Relaxed structures: Mn2AuN

One point defect at a time was put into Mn2AuN: N vacancy; Mn vacancy; Au vacancy. The perfect cell has 28 atoms. Its lattice was held, and the atoms relaxed.

Mn2AuN (R-3m), spin-polarized, relaxed in r2SCAN:
{"group": "R-3m", "cell": {"a": 2.991, "c": 19.982}, "sites": [["Au", "3a", 0, 0, 0], ["Mn", "6c", 0, 0, 0.2255], ["N", "3b", 0, 0, 0.5]]}

A neutral N vacancy in Mn2AuN (R-3m), 28-atom cell, spin-polarized, relaxed in r2SCAN:
{"group": "R-3", "cell": {"a": 7.913, "c": 19.982}, "sites": [["Au", "3b", 0, 0, 0.5], ["Au", "18f", 0.0508, 0.8133, 0.1654], ["Mn", "6c", 0, 0, 0.2741], ["Mn", "18f", 0.0459, 0.8081, 0.3917], ["Mn", "18f", 0.0496, 0.8067, 0.9406], ["N", "18f", 0.0483, 0.8074, 0.6665]]}

A neutral N vacancy in Mn2AuN (R-3m), 28-atom cell, spin-polarized, relaxed in PBEsol:
{"group": "R-3", "cell": {"a": 7.587, "c": 19.221}, "sites": [["Au", "3b", 0, 0, 0.5], ["Au", "18f", 0.0494, 0.8118, 0.166], ["Mn", "6c", 0, 0, 0.2811], ["Mn", "18f", 0.0452, 0.8069, 0.3851], ["Mn", "18f", 0.0483, 0.8068, 0.9461], ["N", "18f", 0.0499, 0.8086, 0.6665]]}

A neutral Mn vacancy in Mn2AuN (R-3m), 28-atom cell, spin-polarized, relaxed in r2SCAN:
{"group": "R3", "cell": {"a": 7.913, "c": 19.982}, "sites": [["Au", "3a", 0, 0, 0.9994], ["Au", "9b", 0.0485, 0.8083, 0.6668], ["Au", "9b", 0.1419, 0.4275, 0.0027], ["Mn", "3a", 0, 0, 0.7742], ["Mn", "9b", 0.048, 0.8053, 0.8923], ["Mn", "9b", 0.0508, 0.8137, 0.4417], ["Mn", "9b", 0.1445, 0.4233, 0.2257], ["Mn", "9b", 0.1501, 0.4374, 0.7789], ["N", "3a", 0, 0, 0.4985], ["N", "9b", 0.05, 0.7961, 0.1615], ["N", "9b", 0.1357, 0.426, 0.5]]}

A neutral Mn vacancy in Mn2AuN (R-3m), 28-atom cell, spin-polarized, relaxed in PBEsol:
{"group": "R3", "cell": {"a": 7.587, "c": 19.221}, "sites": [["Au", "3a", 0, 0, 0.9995], ["Au", "9b", 0.0478, 0.8086, 0.6666], ["Au", "9b", 0.1435, 0.4283, 0.9999], ["Mn", "3a", 0, 0, 0.7801], ["Mn", "9b", 0.0471, 0.807, 0.8841], ["Mn", "9b", 0.0518, 0.8133, 0.4479], ["Mn", "9b", 0.1437, 0.4253, 0.2182], ["Mn", "9b", 0.1492, 0.4381, 0.785], ["N", "3a", 0, 0, 0.5004], ["N", "9b", 0.0483, 0.8026, 0.1651], ["N", "9b", 0.1396, 0.4284, 0.5002]]}

A neutral Au vacancy in Mn2AuN (R-3m), 28-atom cell, spin-polarized, relaxed in r2SCAN:
{"group": "R-3", "cell": {"a": 7.913, "c": 19.982}, "sites": [["Au", "18f", 0.052, 0.8055, 0.6667], ["Mn", "6c", 0, 0, 0.2265], ["Mn", "18f", 0.047, 0.813, 0.8922], ["Mn", "18f", 0.0476, 0.8091, 0.4408], ["N", "3b", 0, 0, 0.5], ["N", "18f", 0.048, 0.808, 0.1663]]}

A neutral Au vacancy in Mn2AuN (R-3m), 28-atom cell, spin-polarized, relaxed in PBEsol:
{"group": "R-3", "cell": {"a": 7.587, "c": 19.221}, "sites": [["Au", "18f", 0.0517, 0.8053, 0.667], ["Mn", "6c", 0, 0, 0.2184], ["Mn", "18f", 0.0463, 0.812, 0.8864], ["Mn", "18f", 0.0475, 0.8094, 0.4476], ["N", "3b", 0, 0, 0.5], ["N", "18f", 0.0457, 0.8076, 0.1673]]}
